Relaxed structures: BaCaF2

In BaCaF2, every Ca atom was replaced by Mg or Sr. Each began in the structure of BaCaF2, and the atoms and the lattice relaxed within its symmetry.

BaCaF2 (R-3m), relaxed in PBEsol (Quantum ESPRESSO):
{"group": "R-3m", "cell": {"a": 4.361, "c": 18.775}, "sites": [["Ba", "3a", 0, 0, 0], ["Ca", "3b", 0, 0, 0.5], ["F", "6c", 0, 0, 0.3815]]}

BaCaF2 (R-3m), relaxed in LDA (GPAW):
{"group": "R-3m", "cell": {"a": 4.297, "c": 18.471}, "sites": [["Ba", "3a", 0, 0, 0], ["Ca", "3b", 0, 0, 0.5], ["F", "6c", 0, 0, 0.3812]]}

BaCaF2 (R-3m), relaxed in SOGGA (VASP):
{"group": "R-3m", "cell": {"a": 4.33, "c": 18.788}, "sites": [["Ba", "3a", 0, 0, 0], ["Ca", "3b", 0, 0, 0.5], ["F", "6c", 0, 0, 0.381]]}

BaCaF2 (R-3m), relaxed in SCAN (VASP):
{"group": "R-3m", "cell": {"a": 4.369, "c": 18.933}, "sites": [["Ba", "3a", 0, 0, 0], ["Ca", "3b", 0, 0, 0.5], ["F", "6c", 0, 0, 0.3812]]}

BaMgF2 (R-3m), unstable to distortion according to a learned potential, relaxed in PBEsol (Quantum ESPRESSO):
{"group": "R-3m", "cell": {"a": 4.291, "c": 17.56}, "sites": [["Ba", "3a", 0, 0, 0], ["F", "6c", 0, 0, 0.3852], ["Mg", "3b", 0, 0, 0.5]]}

BaMgF2 (R-3m), unstable to distortion according to a learned potential, relaxed in LDA (GPAW):
{"group": "R-3m", "cell": {"a": 4.243, "c": 17.196}, "sites": [["Ba", "3a", 0, 0, 0], ["F", "6c", 0, 0, 0.3848], ["Mg", "3b", 0, 0, 0.5]]}

BaMgF2 (R-3m), unstable to distortion according to a learned potential, relaxed in SOGGA (VASP):
{"group": "R-3m", "cell": {"a": 4.253, "c": 17.516}, "sites": [["Ba", "3a", 0, 0, 0], ["F", "6c", 0, 0, 0.385], ["Mg", "3b", 0, 0, 0.5]]}

BaSrF2 (R-3m), relaxed in PBEsol (Quantum ESPRESSO):
{"group": "R-3m", "cell": {"a": 4.406, "c": 19.761}, "sites": [["Ba", "3a", 0, 0, 0], ["F", "6c", 0, 0, 0.3783], ["Sr", "3b", 0, 0, 0.5]]}

BaSrF2 (R-3m), relaxed in LDA (GPAW):
{"group": "R-3m", "cell": {"a": 4.338, "c": 19.448}, "sites": [["Ba", "3a", 0, 0, 0], ["F", "6c", 0, 0, 0.378], ["Sr", "3b", 0, 0, 0.5]]}

BaSrF2 (R-3m), relaxed in SOGGA (VASP):
{"group": "R-3m", "cell": {"a": 4.377, "c": 19.77}, "sites": [["Ba", "3a", 0, 0, 0], ["F", "6c", 0, 0, 0.3778], ["Sr", "3b", 0, 0, 0.5]]}

BaSrF2 (R-3m), relaxed in SCAN (VASP):
{"group": "R-3m", "cell": {"a": 4.432, "c": 19.849}, "sites": [["Ba", "3a", 0, 0, 0], ["F", "6c", 0, 0, 0.3775], ["Sr", "3b", 0, 0, 0.5]]}

BaSrF2 (R-3m), held on the lattice of BaCaF2, relaxed in PBEsol (Quantum ESPRESSO):
{"group": "R-3m", "cell": {"a": 4.362, "c": 18.772}, "sites": [["Ba", "3a", 0, 0, 0], ["F", "6c", 0, 0, 0.3753], ["Sr", "3b", 0, 0, 0.5]]}

BaSrF2 (R-3m), held on the lattice of BaCaF2, relaxed in LDA (GPAW):
{"group": "R-3m", "cell": {"a": 4.297, "c": 18.466}, "sites": [["Ba", "3a", 0, 0, 0], ["F", "6c", 0, 0, 0.3746], ["Sr", "3b", 0, 0, 0.5]]}

BaSrF2 (R-3m), held on the lattice of BaCaF2, relaxed in SOGGA (VASP):
{"group": "R-3m", "cell": {"a": 4.331, "c": 18.779}, "sites": [["Ba", "3a", 0, 0, 0], ["F", "6c", 0, 0, 0.3747], ["Sr", "3b", 0, 0, 0.5]]}
